Relaxed structures: BaHgSe2

In BaHgSe2, one Se atom in 16 (site 4 of 4) was replaced by S or Cl. All runs used one cell of 32 atoms, in which the atoms and the lattice relaxed.

BaHgSe2 (Pmc21), relaxed in r2SCAN:
{"group": "Pmc2_1", "cell": {"a": 4.408, "b": 15.037, "c": 7.677}, "sites": [["Ba", "2a", 0, 0.1009, 0.9994], ["Ba", "2a", 0, 0.3908, 0.3219], ["Hg", "2b", 0.5, 0.143, 0.5055], ["Hg", "2b", 0.5, 0.3522, 0.8396], ["Se", "2a", 0, 0.2246, 0.6185], ["Se", "2b", 0.5, 0.0169, 0.2759], ["Se", "2b", 0.5, 0.2612, 0.1086], ["Se", "2b", 0.5, 0.4696, 0.613]]}

BaHgSe2 (Pmc21), relaxed in PBEsol:
{"group": "Pmc2_1", "cell": {"a": 4.357, "b": 14.749, "c": 7.53}, "sites": [["Ba", "2a", 0, 0.1014, 0.9984], ["Ba", "2a", 0, 0.3918, 0.3183], ["Hg", "2b", 0.5, 0.143, 0.5102], ["Hg", "2b", 0.5, 0.351, 0.8378], ["Se", "2a", 0, 0.2279, 0.6231], ["Se", "2b", 0.5, 0.0165, 0.2729], ["Se", "2b", 0.5, 0.2592, 0.1133], ["Se", "2b", 0.5, 0.4715, 0.6083]]}

S substituting for Se (site 4 of 4) in BaHgSe2 (Pmc21), 1 in 16, relaxed in r2SCAN:
32
Lattice="-4.3978 -0.0014 -7.6545 4.3978 -0.0014 -7.6545 0 -15.0123 -0.0027" pbc="T T T"
Ba 0.023 -5.913 -13.923
Se 0.001 -11.635 -12.396
Ba -0.003 -1.526 -11.477
Hg 2.199 -5.303 -10.257
Ba 0.028 -9.124 -10.16
Hg -2.199 -5.272 -10.245
Se -2.199 -14.752 -9.764
Se 2.199 -14.765 -9.766
Se 0 -3.394 -8.553
Se 2.199 -11.095 -8.518
Se -2.199 -7.066 -8.534
Se 2.199 -7.059 -8.513
Se -2.199 -11.028 -8.441
Ba -4.394 -13.482 -7.654
Ba -0.004 -13.482 -7.654
Hg -2.199 -2.158 -7.693
Hg 2.199 -2.155 -7.69
Hg 2.199 -9.741 -6.446
Hg -2.199 -9.647 -6.388
Ba -0.023 -5.912 -6.269
Se -2.199 -0.258 -5.937
Se 2.199 -0.248 -5.939
Se -0.001 -11.633 -4.741
S -2.199 -7.979 -4.701
Se 2.199 -7.974 -4.706
Se -2.199 -3.934 -4.664
Se 2.199 -3.936 -4.676
Hg -2.199 -12.875 -3.878
Hg 2.199 -12.852 -3.864
Ba 0.003 -1.524 -3.822
Ba -0.028 -9.122 -2.506
Se 0 -3.393 -0.898

S substituting for Se (site 4 of 4) in BaHgSe2 (Pmc21), 1 in 16, relaxed in PBEsol:
32
Lattice="-4.3465 -0.0034 -7.5086 4.3465 -0.0034 -7.5086 0 -14.7274 -0.0066" pbc="T T T"
Ba 0.027 -5.822 -13.632
Se 0.001 -11.371 -12.198
Ba -0.004 -1.51 -11.251
Hg -2.173 -5.152 -10.038
Hg 2.173 -5.183 -10.045
Ba 0.03 -8.938 -9.946
Se -2.173 -14.482 -9.56
Se 2.173 -14.496 -9.561
Se 2.173 -10.918 -8.397
Se -0.001 -3.38 -8.422
Se -2.173 -10.844 -8.312
Se -2.173 -6.965 -8.347
Se 2.173 -6.951 -8.313
Hg -2.173 -2.12 -7.579
Hg 2.173 -2.115 -7.577
Ba -4.342 -13.221 -7.506
Ba -0.004 -13.221 -7.506
Hg 2.173 -9.578 -6.315
Hg -2.173 -9.477 -6.251
Ba -0.027 -5.818 -6.123
Se -2.173 -0.248 -5.801
Se 2.173 -0.237 -5.804
Se -0.001 -11.368 -4.69
S -2.173 -7.799 -4.578
Se 2.173 -7.801 -4.585
Se -2.173 -3.829 -4.611
Se 2.173 -3.836 -4.631
Hg -2.173 -12.632 -3.842
Hg 2.173 -12.608 -3.826
Ba 0.004 -1.506 -3.743
Ba -0.03 -8.935 -2.437
Se 0.001 -3.377 -0.914

Cl substituting for Se (site 4 of 4) in BaHgSe2 (Pmc21), 1 in 16, spin-polarized, relaxed in r2SCAN:
32
Lattice="-4.4044 -0.0354 -7.679 4.4044 -0.0354 -7.679 0 -15.0285 -0.0695" pbc="T T T"
Ba 0.011 -5.925 -14.007
Se 0.117 -11.62 -12.53
Hg 2.202 -13.008 -11.576
Hg -2.202 -12.771 -11.533
Ba -0.004 -1.585 -11.543
Hg 2.202 -5.263 -10.269
Ba 0.024 -9.137 -10.203
Hg -2.202 -5.346 -10.204
Se -2.202 -14.896 -9.895
Se 2.202 -14.869 -9.84
Se -2.202 -11.139 -8.931
Se 2.202 -11.109 -8.565
Se 2.202 -7.062 -8.556
Se 0.009 -3.41 -8.568
Se -2.202 -7.166 -8.509
Ba -0.023 -13.534 -7.804
Hg -2.202 -2.08 -7.814
Hg 2.202 -2.187 -7.641
Hg 2.202 -9.758 -6.486
Hg -2.202 -10.486 -6.38
Ba -0.011 -5.889 -6.328
Se -2.202 -0.237 -5.958
Se 2.202 -0.23 -5.962
Se -0.117 -11.584 -4.851
Se 2.202 -7.979 -4.753
Cl -2.202 -7.84 -4.711
Se -2.202 -3.937 -4.709
Se 2.202 -3.988 -4.629
Ba 0.004 -1.549 -3.864
Ba -0.024 -9.101 -2.524
Se -0.009 -3.375 -0.889
Ba 0.023 -13.498 -0.125

Cl substituting for Se (site 4 of 4) in BaHgSe2 (Pmc21), 1 in 16, spin-polarized, relaxed in PBEsol:
32
Lattice="-4.3507 -0.0288 -7.5304 4.3507 -0.0288 -7.5304 0 -14.7484 -0.0566" pbc="T T T"
Ba 0.013 -5.824 -13.709
Se 0.118 -11.358 -12.309
Hg -2.175 -12.524 -11.339
Ba -0.001 -1.557 -11.307
Ba 0.032 -8.942 -9.988
Hg -2.175 -5.214 -9.969
Hg 2.175 -5.116 -10.034
Se -2.175 -14.61 -9.671
Se 2.175 -14.598 -9.601
Se -2.175 -10.946 -8.801
Se 2.175 -10.922 -8.429
Se 2.175 -6.952 -8.354
Se 0.015 -3.389 -8.428
Se -2.175 -7.072 -8.313
Hg -2.175 -2.042 -7.697
Ba -0.025 -13.261 -7.63
Hg 2.175 -2.144 -7.487
Hg -2.175 -10.231 -6.286
Hg 2.175 -9.593 -6.337
Ba -0.013 -5.795 -6.178
Se -2.175 -0.228 -5.818
Se 2.175 -0.196 -5.807
Se -0.118 -11.33 -4.779
Se -2.175 -3.839 -4.651
Se 2.175 -7.798 -4.621
Cl -2.175 -7.694 -4.614
Se 2.175 -3.89 -4.563
Hg -2.175 -12.743 -3.842
Ba 0.001 -1.528 -3.777
Ba -0.032 -8.913 -2.458
Se -0.015 -3.36 -0.897
Ba 0.025 -13.232 -0.099
